Relaxed structures: MgSc5Cu3Ni3

In MgSc5Cu3Ni3, every Cu atom was replaced by Mn, Ag or Au. Each began in the structure of MgSc5Cu3Ni3, and the atoms and the lattice relaxed within its symmetry.

MgSc5Ni3Ag3 (Imm2), relaxed in PBEsol:
{"group": "Imm2", "cell": {"a": 4.578, "b": 13.818, "c": 6.501}, "sites": [["Ag", "2b", 0, 0.5, 0.2492], ["Ag", "4d", 0, 0.1667, 0.2506], ["Mg", "2a", 0, 0, 0.4968], ["Ni", "2b", 0, 0.5, 0.7223], ["Ni", "4d", 0, 0.1779, 0.7626], ["Sc", "2a", 0, 0, 0.9971], ["Sc", "4d", 0, 0.3328, 0.5012], ["Sc", "4d", 0, 0.3352, 0.003]]}

MgSc5Ni3Au3 (Imm2), relaxed in PBEsol:
{"group": "Imm2", "cell": {"a": 4.569, "b": 13.779, "c": 6.483}, "sites": [["Au", "2b", 0, 0.5, 0.2555], ["Au", "4d", 0, 0.1696, 0.2472], ["Mg", "2a", 0, 0, 0.4971], ["Ni", "2b", 0, 0.5, 0.7225], ["Ni", "4d", 0, 0.1787, 0.7631], ["Sc", "2a", 0, 0, 0.9995], ["Sc", "4d", 0, 0.3326, 0.501], ["Sc", "4d", 0, 0.338, 0.0013]]}

MgSc5Ni3Au3 (Imm2), held on the lattice of MgSc5Cu3Ni3, relaxed in r2SCAN:
{"group": "Imm2", "cell": {"a": 4.486, "b": 13.48, "c": 6.355}, "sites": [["Au", "2b", 0, 0.5, 0.2498], ["Au", "4d", 0, 0.1668, 0.2503], ["Mg", "2a", 0, 0, 0.4987], ["Ni", "2b", 0, 0.5, 0.7334], ["Ni", "4d", 0, 0.1743, 0.7579], ["Sc", "2a", 0, 0, 0.9974], ["Sc", "4d", 0, 0.3329, 0.5006], ["Sc", "4d", 0, 0.3368, 0.0016]]}

MgSc5Ni3Au3 (Imm2), held on the lattice of MgSc5Cu3Ni3, relaxed in PBEsol:
{"group": "Imm2", "cell": {"a": 4.455, "b": 13.377, "c": 6.307}, "sites": [["Au", "2b", 0, 0.5, 0.2511], ["Au", "4d", 0, 0.1673, 0.2496], ["Mg", "2a", 0, 0, 0.4988], ["Ni", "2b", 0, 0.5, 0.7321], ["Ni", "4d", 0, 0.1747, 0.7586], ["Sc", "2a", 0, 0, 0.9978], ["Sc", "4d", 0, 0.3328, 0.5006], ["Sc", "4d", 0, 0.3372, 0.0013]]}
